Computed properties of PNO2H6 (C2/m)

This crystal was modelled from PNO2F6 (C2/m) by replacing F by H.

rev-vdW-DF2: plane-wave DFT (VASP), gave the structure

Computing times, on virtual CPUs of a shared Intel Xeon server
Method | k-points | One run
rev-vdW-DF2 (VASP) | 7×7×7 | not given
r2SCAN+D3(BJ) (GPAW) | 7×7×7 | 2.5 min on 8 CPUs
mBEEF (VASP) | 7×7×7 | not given
HSE06+D3(BJ) (VASP) | 4×4×4 | not given
One run is the wall time to compute the 10-atom cell from scratch, at fixed geometry with those k-points, plus any analysis of its bands, orbitals and charges, which differs between methods.

An atom moved by 1.0 Å as the cell relaxed, so its bonds may not be those that it was built with. The cell's proportions changed by 24% as it relaxed. A machine-learned potential finds that this structure, once disturbed, distorts and gains at least 432 meV per atom. The formation energy's elemental references include orthorhombic P. The density of states is a broadened average over interpolated bands, and can be 20% or more from the value at the Fermi level itself.

Formation energy (eV/atom): rev-vdW-DF2 gives 0.370
Volume per atom (Å³): rev-vdW-DF2 gives 8.64
Density of states at E_F (states/eV per atom): rev-vdW-DF2 gives 0.54

It has no band gap in rev-vdW-DF2, and the states at the Fermi level are mainly O p and N p. In Quantum ESPRESSO, rev-vdW-DF2 gives a volume per atom of 8.83 Å³.

In rev-vdW-DF2 it is unstable against its elements.

The crystal is monoclinic (C2/m). Its primitive cell in POSCAR format:
PNO2H6
1.0
3.7411 -2.6516 0.3561
3.7411 2.6516 0.3561
0.4181 0 4.3964
N O H P
1 2 6 1
Direct
0.5 0.5 0.5
0.3556 0.3556 0.425
0.6444 0.6444 0.575
0.0082 0.0082 0.6428
0.9918 0.9918 0.3572
0.9487 0.3448 0.9748
0.0513 0.6552 0.0252
0.6552 0.0513 0.0252
0.3448 0.9487 0.9748
0 0 0